VSn4S6Se4 (P3m1)

VSn4S6Se4 was built from NbSn4S6Se4 (P3m1; itself made from SnS2 by substitution) by replacing Nb by V.

Our DFT code relaxed the cell in r2SCAN+D3(BJ), with our DFT code's soft PAW datasets, plane waves to 500 eV, Gaussian smearing of 0.1 eV. A copy was also relaxed with the hybrid HSE06+D3(BJ) (our DFT code).

Computing times, on virtual CPUs of a shared Intel Xeon server
Method | k-points | One run
r2SCAN+D3(BJ) (our DFT code) | 10×10×1 | 2.6 min on 2 CPUs
r2SCAN+D3(BJ) (VASP) | 10×10×1 | not given
HSE06+D3(BJ) (our DFT code) | 10×10×1 | 3.1 min on 12 CPUs
PBEsol+DMFT (w2dynamics) | 10×10×1 | not given
One run is the wall time to compute the 15-atom cell from scratch, at fixed geometry with those k-points, plus any analysis of its bands, orbitals and charges, which differs between methods. DMFT's k-points and times are for primitive cells, which can have fewer atoms, and one run covers its bands and all the iterations of its loop.

The formation energy's elemental references include the S8 molecule. HSE06+D3(BJ) (our DFT code): In tests on layered crystals, this functional made a layer's own lattice about 1% too small, and put the layers about 3% too close. HSE06+D3(BJ) tends to make a metal's bands too wide and its moments too large, so a GGA is often nearer to measurement. The density of states is a broadened average over interpolated bands, and can be 20% or more from the value at the Fermi level itself. The spins were started parallel, and another order may lie lower.

data_VSn4S6Se4
_symmetry_space_group_name_H-M 'P3m1'
_symmetry_Int_Tables_number 156
_cell_length_a 3.672
_cell_length_b 3.672
_cell_length_c 29.858
_cell_angle_alpha 90
_cell_angle_beta 90
_cell_angle_gamma 120
loop_
_atom_site_label
_atom_site_fract_x
_atom_site_fract_y
_atom_site_fract_z
S1 0.3333 0.6667 0.2484
S2 0.6667 0.3333 0.3458
S3 0.3333 0.6667 0.4434
S4 0.6667 0.3333 0.5445
S5 0.3333 0.6667 0.6422
S6 0.3333 0.6667 0.8495
Se1 0.3333 0.6667 0.0615
Se2 0.6667 0.3333 0.1601
Se3 0.6667 0.3333 0.7463
Se4 0.6667 0.3333 0.9527
V1 0 0 0.2105
Sn1 0 0 0.0071
Sn2 0 0 0.3945
Sn3 0 0 0.5932
Sn4 0 0 0.8004

At 0 K, rVV10 in our DFT code finds it unstable, with imaginary vibration at the zone centre (down to 110i cm⁻¹).

Formation energy (eV/atom): r2SCAN+D3(BJ) gives −0.583, HSE06+D3(BJ) gives −0.599
Spin moment per atom (μB): r2SCAN+D3(BJ) gives 0.07, HSE06+D3(BJ) gives 0.07
Volume per atom (Å³): r2SCAN+D3(BJ) gives 23.24, HSE06+D3(BJ) gives 21.87
Density of states within 0.4 eV of E_F (states/eV per atom): r2SCAN+D3(BJ) gives 0.20, HSE06+D3(BJ) gives 0.11

It has no band gap in r2SCAN+D3(BJ), and the states at the Fermi level are mainly V d and Se p. It has none in HSE06+D3(BJ) either. BEEF-vdW in the program VASP disagrees on the volume per atom, giving 25.91 Å³. Dynamical mean-field theory (PBEsol+DMFT in w2dynamics; U = 4.9 eV and J = 0.64 eV on V d; a static U of 3 eV on S p and 3 eV on Se p) describes the paramagnet at 600 K. Such results depend on U and J, and some true Mott insulators stay metals. The paramagnet is a metal whose quasiparticles are damped, so its mass enhancement is rough. It has a mass enhancement of 2.1 and unscreened d moments of up to 1.2 μB.